Lu5Sc3C6 (P1)

Lu5Sc3C6 was modelled from Sc4C3 (I-43d) by replacing 62.5% of the Sc by Lu in an ordered pattern.

We optimised the atoms and lattice with plane-wave HSE06 in our DFT code. We then ran r2SCAN+SOC (our DFT code) on the result. For comparison we relaxed it with r2SCAN (our DFT code).

Computing times, on virtual CPUs of a shared AMD EPYC server
Method | k-points | One run
HSE06 (our DFT code) | 3×3×3 | 2.6 min on 2 CPUs
r2SCAN (our DFT code) | 5×5×5 | 3.5 min on 2 CPUs
r2SCAN-L (VASP) | 5×5×5 | not given
r2SCAN+SOC (our DFT code) | 5×5×5 | 4.7 min on 6 CPUs
DD-r2SCANH+SOC (our DFT code) | 3×3×3 | 6.7 min on 8 CPUs
One run is the wall time to compute the 14-atom cell from scratch, at fixed geometry with those k-points, plus any analysis of its bands, orbitals and charges, which differs between methods. One run of DD-r2SCANH+SOC (our DFT code) leaves out the run for its permittivity. Semilocal runs correct the energies, forces and stresses of HSE06 (our DFT code) for a coarse k-mesh, and a single run's time leaves them out.

The formation energy's elemental references include diamond-cubic C. The HSE06 k-mesh is coarse, which can put its gap about 0.05 eV off.

Method | Band gap (eV) | Formation energy (eV/atom) | Volume per atom (Å³) | Bulk modulus (GPa)
HSE06 | 1.18 | −0.499 | 14.98 | 104
r2SCAN | 0.71 | −0.609 | 14.82 | 105
r2SCAN+SOC | 0.75 | n/a | n/a | n/a

In HSE06 the gap is direct. PBEsol in our DFT code disagrees on the band gap, giving 0.30 eV. Local-orbital AM05 in the program SIESTA disagrees on the band gap, giving 0.41 eV.

At 0 K, PBEsol in our DFT code finds no imaginary vibration at the zone centre. Its HSE06 energy of mixing from Sc4C3 and Lu4C3 in the I-43d structure is +16 meV/atom.

The crystal is triclinic (P1). Its primitive cell in POSCAR format:
Lu5Sc3C6
1.0
-3.7388 3.7589 3.7569
3.7583 -3.7306 3.7485
3.7222 3.7138 -3.7291
C Sc Lu
6 3 5
Direct
0.3695 0.6226 0.7372
0.6321 0.7517 0.3857
0.1165 0.8568 0.2432
0.8743 0.2544 0.1255
0.2548 0.133 0.8817
0.7516 0.3811 0.6254
0.0799 0.4936 0.9976
0.9986 0.581 0.4941
0.419 0.4217 0.4114
0.4949 0.9961 0.5955
0.0071 0.1004 0.5013
0.5984 0.5052 0.0036
0.4947 0.9977 0.097
0.9085 0.9047 0.9007